Relaxed structures: SiGeS4

In SiGeS4, every S atom was replaced by O, Se or Te. Each began in the structure of SiGeS4, and the atoms and the lattice relaxed within its symmetry.

SiGeS4 (P-3m1), relaxed in rVV10 (our DFT code):
{"group": "P-3m1", "cell": {"a": 3.403, "c": 23.371}, "sites": [["Ge", "2c", 0, 0, 0.1266], ["S", "2d", "1/3", "2/3", 0.1877], ["S", "2d", "1/3", "2/3", 0.4329], ["S", "2d", "1/3", "2/3", 0.6796], ["S", "2d", "1/3", "2/3", 0.9345], ["Si", "2c", 0, 0, 0.3766]]}

SiGeS4 (P-3m1), relaxed in LDA (GPAW):
{"group": "P-3m1", "cell": {"a": 3.313, "c": 22.867}, "sites": [["Ge", "2c", 0, 0, 0.1261], ["S", "2d", "1/3", "2/3", 0.1875], ["S", "2d", "1/3", "2/3", 0.4331], ["S", "2d", "1/3", "2/3", 0.6808], ["S", "2d", "1/3", "2/3", 0.9353], ["Si", "2c", 0, 0, 0.3761]]}

SiGeS4 (P-3m1), relaxed in r2SCAN+rVV10 (VASP):
{"group": "P-3m1", "cell": {"a": 3.344, "c": 23.544}, "sites": [["Ge", "2c", 0, 0, 0.1264], ["S", "2d", "1/3", "2/3", 0.1857], ["S", "2d", "1/3", "2/3", 0.4317], ["S", "2d", "1/3", "2/3", 0.6786], ["S", "2d", "1/3", "2/3", 0.933], ["Si", "2c", 0, 0, 0.3765]]}

SiGeO4 (P-3m1), relaxed in rVV10 (our DFT code):
{"group": "P-3m1", "cell": {"a": 2.821, "c": 18.295}, "sites": [["Ge", "2c", 0, 0, 0.1275], ["O", "2d", "1/3", "2/3", 0.1829], ["O", "2d", "1/3", "2/3", 0.4258], ["O", "2d", "1/3", "2/3", 0.6709], ["O", "2d", "1/3", "2/3", 0.9279], ["Si", "2c", 0, 0, 0.3775]]}

SiGeO4 (P-3m1), relaxed in LDA (GPAW):
{"group": "P-3m1", "cell": {"a": 2.767, "c": 18.234}, "sites": [["Ge", "2c", 0, 0, 0.1274], ["O", "2d", "1/3", "2/3", 0.182], ["O", "2d", "1/3", "2/3", 0.4256], ["O", "2d", "1/3", "2/3", 0.6707], ["O", "2d", "1/3", "2/3", 0.9273], ["Si", "2c", 0, 0, 0.3774]]}

SiGeO4 (P-3m1), relaxed in r2SCAN+rVV10 (VASP):
{"group": "P-3m1", "cell": {"a": 2.772, "c": 18.097}, "sites": [["Ge", "2c", 0, 0, 0.1278], ["O", "2d", "1/3", "2/3", 0.1826], ["O", "2d", "1/3", "2/3", 0.4259], ["O", "2d", "1/3", "2/3", 0.6708], ["O", "2d", "1/3", "2/3", 0.927], ["Si", "2c", 0, 0, 0.3776]]}
